Relaxed structures: Ti3PtSi4

In Ti3PtSi4, every Si atom was replaced by Al or Ge. Each began in the structure of Ti3PtSi4, and the atoms and the lattice relaxed within its symmetry.

Ti3PtAl4 (Pm), held on the lattice of Ti3PtSi4, relaxed in PBEsol (VASP):
{"group": "Pm", "cell": {"a": 4.925, "b": 3.716, "c": 6.331, "beta": 91.64}, "sites": [["Al", "1a", 0.1466, 0, 0.5572], ["Al", "1a", 0.3517, 0, 0.0305], ["Al", "1b", 0.6671, 0.5, 0.9566], ["Al", "1b", 0.8374, 0.5, 0.4545], ["Pt", "1b", 0.1358, 0.5, 0.8223], ["Ti", "1a", 0.6361, 0, 0.6744], ["Ti", "1a", 0.8746, 0, 0.1814], ["Ti", "1b", 0.3506, 0.5, 0.3231]]}
